Relaxed structures: HfTi3Si4

In HfTi3Si4, every Ti atom was replaced by Zr or Nb. Each began in the structure of HfTi3Si4, and the atoms and the lattice relaxed within its symmetry.

HfZr3Si4 (Pmmm), held on the lattice of HfTi3Si4, relaxed in PBEsol (VASP):
{"group": "Pmmm", "cell": {"a": 3.66, "b": 4.271, "c": 7.608}, "sites": [["Hf", "1e", 0, 0.5, 0], ["Si", "2q", 0, 0, 0.2491], ["Si", "2t", 0.5, 0.5, 0.249], ["Zr", "1b", 0.5, 0, 0], ["Zr", "1d", 0.5, 0, 0.5], ["Zr", "1g", 0, 0.5, 0.5]]}
